Relaxed structures: Sn2GeSiO8

In Sn2GeSiO8, every Sn atom was replaced by Zr or Hf. Each began in the structure of Sn2GeSiO8, and the atoms and the lattice relaxed within its symmetry.

Zr2GeSiO8 (Cmmm), unstable to distortion according to a learned potential, relaxed in PBEsol (VASP):
{"group": "Cmmm", "cell": {"a": 6.453, "b": 6.605, "c": 6.026}, "sites": [["Ge", "2a", 0, 0, 0], ["O", "4g", 0.2115, 0.5, 0], ["O", "4h", 0.2215, 0.5, 0.5], ["O", "8n", 0, 0.1804, 0.2635], ["Si", "2d", 0, 0, 0.5], ["Zr", "4l", 0, 0.5, 0.2539]]}
